Tetragonal Dy2V10Fe3 from first principles

The starting structure is that of Tm2Os3Ga10 (P4/mbm), with Tm replaced by Dy, Ga replaced by V, and Os replaced by Fe.

Method
VASP relaxed the atoms and the lattice in PBE, with PBE PAW potentials (V_pv, Fe_pv, Dy_3), a 520 eV cutoff, Gaussian smearing of 0.1 eV and 3×3×4 k-points along the computed cell's own vectors. The spins are collinear and spin–orbit coupling is left out, so no moment has an orbital part. An atom's moment is the part within a sphere round it, so the atoms' moments needn't add up to the cell's. In a test, such moments on V to Ni lay typically 0.2 to 0.4 μB from measured ordered moments. In a test, a search of spin orders like the one below ended with antiparallel spins for three in four known antiferromagnets, and with parallel ones for seven in eight ferromagnets.

Computing times, on virtual CPUs of a shared Intel Xeon server
Method | k-points | Work | Runs | Total CPU time
PBE (VASP) | 3×3×4 | 1 cell of 30 atoms, relaxed | 5 | 8 h
A total includes any relaxation, mostly from another method's geometry, and further runs for band edges, spin states, other properties or references, whose cells and meshes can differ.

A machine-learned potential finds that the relaxed structure, once disturbed, distorts and gains about 165 meV per atom or more. The 4f electrons of Dy are frozen in the core, as in Dy³⁺, so no computed moment includes theirs. By Hund's rules the free ion has 10 μB, from spin and orbit together, and a crystal's field can lower that. The PBE formation energy is against the pure elements, each relaxed by the same method, and has no fitted corrections. In a test on known compounds, such values lay typically 0.05 eV per atom from measured enthalpies, and over 0.18 in one case of ten.

Structure
The crystal is tetragonal (P4/mbm). Its 30-atom cell in fractional coordinates:
a, b, c = 8.204, 8.204, 7.033 Å; α, β, γ = 90°, 90°, 90°
V 0.5 0 0.3293
V 0.5 0 0.6707
V 0.3019 0.5694 0.6901
V 0 0.5 0.3293
V 0 0.5 0.6707
V 0.0694 0.8019 0.6901
V 0.1981 0.0694 0.3099
V 0.0694 0.8019 0.3099
V 0.6981 0.4306 0.6901
V 0.1981 0.0694 0.6901
V 0.9306 0.1981 0.6901
V 0.6981 0.4306 0.3099
V 0.5694 0.6981 0.3099
V 0.9306 0.1981 0.3099
V 0.5694 0.6981 0.6901
V 0.8019 0.9306 0.3099
V 0.4306 0.3019 0.6901
V 0.8019 0.9306 0.6901
V 0.4306 0.3019 0.3099
V 0.3019 0.5694 0.3099
Fe 0.1828 0.3172 0.5
Fe 0.3172 0.8172 0.5
Fe 0.8172 0.6828 0.5
Fe 0 0 0
Fe 0.6828 0.1828 0.5
Fe 0.5 0.5 0
Dy 0.1656 0.3344 0
Dy 0.6656 0.1656 0
Dy 0.8344 0.6656 0
Dy 0.3344 0.8344 0

Spin moments in μB, without the 4f electrons of Dy, in the same order of atoms:
PBE: −0.03 −0.03 0.00 −0.03 −0.03 0.00 0.00 0.00 0.00 0.00 0.00 0.00 0.00 0.00 0.00 0.00 0.00 0.00 0.00 0.00 −0.27 −0.27 −0.27 2.14 −0.27 2.14 −0.05 −0.05 −0.05 −0.05

Results
Net spin moment of the 30-atom cell, without the 4f electrons of Dy: PBE gives 2.77 μB
Formation energy: PBE gives 0.375 eV/atom
Volume: PBE gives 15.78 Å³ per atom

In PBE the state given has antiparallel spins that don't cancel, and no gap or one of under 0.1 eV. Its spins started with sizes of 2.5 μB on V and 3 μB on Fe. The crystal was first relaxed from a start with parallel spins, and one other pattern of signs was then tried at that geometry. The first state is the one given. The other had antiparallel spins that cancel, and lay 15 meV per atom of Fe above it. An order that wasn't tried may lie lower. The relaxation kept the symmetry of the atoms and their starting spins. Any distortions of under 0.02 Å were then averaged out.

As the formation energy is positive, the crystal is unstable against its elements in this method.